Relaxed structures: Sr2Ni2SnSi3

In Sr2Ni2SnSi3, a fraction x of the Si atoms was replaced by Ge. Every composition used one cell of 16 atoms with 6 of these sites, and the atoms and the lattice relaxed.

Sr4Ni4Sn2Si5Ge (Cm), relaxed in PBEsol:
{"group": "Cm", "cell": {"a": 8.688, "b": 8.33, "c": 8.841, "beta": 104.19}, "sites": [["Ge", "2a", 0.3582, 0.5, 0.9229], ["Ni", "2a", 0.2773, 0.5, 0.6445], ["Ni", "2a", 0.2989, 0, 0.6106], ["Ni", "4b", 0.4616, 0.235, 0.3612], ["Si", "2a", 0.0183, 0.5, 0.5001], ["Si", "4b", 0.2443, 0.2597, 0.5001], ["Si", "4b", 0.3993, 0.2594, 0.0946], ["Sn", "2a", 0.3448, 0, 0.9118], ["Sn", "2a", 0.4964, 0.5, 0.4997], ["Sr", "2a", 0.1745, 0.5, 0.2103], ["Sr", "2a", 0.184, 0, 0.2199], ["Sr", "4b", 0.0685, 0.2554, 0.7842]]}

Sr4Ni4Sn2Si3Ge3 (Cm), relaxed in PBEsol:
{"group": "Cm", "cell": {"a": 8.729, "b": 8.403, "c": 8.887, "beta": 104.26}, "sites": [["Ge", "2a", 0.0146, 0.5, 0.5023], ["Ge", "4b", 0.3988, 0.2656, 0.09], ["Ni", "2a", 0.2821, 0.5, 0.6505], ["Ni", "2a", 0.2909, 0, 0.6135], ["Ni", "4b", 0.4644, 0.2397, 0.3634], ["Si", "2a", 0.3576, 0.5, 0.9158], ["Si", "4b", 0.2477, 0.2581, 0.5018], ["Sn", "2a", 0.3427, 0, 0.9089], ["Sn", "2a", 0.4941, 0.5, 0.5008], ["Sr", "2a", 0.1721, 0.5, 0.2107], ["Sr", "2a", 0.1865, 0, 0.2203], ["Sr", "4b", 0.0689, 0.2563, 0.7834]]}

Sr4Ni4Sn2SiGe5 (Cm), relaxed in PBEsol:
{"group": "Cm", "cell": {"a": 8.84, "b": 8.467, "c": 8.911, "beta": 104.46}, "sites": [["Ge", "2a", 0.0106, 0.5, 0.5018], ["Ge", "4b", 0.2486, 0.2564, 0.5011], ["Ge", "4b", 0.3982, 0.2664, 0.0895], ["Ni", "2a", 0.2818, 0.5, 0.6523], ["Ni", "2a", 0.2917, 0, 0.6192], ["Ni", "4b", 0.4643, 0.2397, 0.3603], ["Si", "2a", 0.3573, 0.5, 0.9152], ["Sn", "2a", 0.3442, 0, 0.9106], ["Sn", "2a", 0.4953, 0.5, 0.5005], ["Sr", "2a", 0.1719, 0.5, 0.211], ["Sr", "2a", 0.1859, 0, 0.2188], ["Sr", "4b", 0.0696, 0.2563, 0.7845]]}

Sr2Ni2SnGe3 (Cm), relaxed in PBEsol:
{"group": "Cm", "cell": {"a": 8.831, "b": 8.502, "c": 8.956, "beta": 104.35}, "sites": [["Ge", "2a", 0.0069, 0.5, 0.5001], ["Ge", "2a", 0.358, 0.5, 0.9146], ["Ge", "4b", 0.249, 0.2542, 0.5004], ["Ge", "4b", 0.3984, 0.2614, 0.0925], ["Ni", "2a", 0.2783, 0.5, 0.6434], ["Ni", "2a", 0.2922, 0, 0.6224], ["Ni", "4b", 0.4647, 0.2399, 0.3612], ["Sn", "2a", 0.3458, 0, 0.9122], ["Sn", "2a", 0.4969, 0.5, 0.4999], ["Sr", "2a", 0.1739, 0.5, 0.2137], ["Sr", "2a", 0.1842, 0, 0.2189], ["Sr", "4b", 0.0698, 0.2561, 0.7832]]}
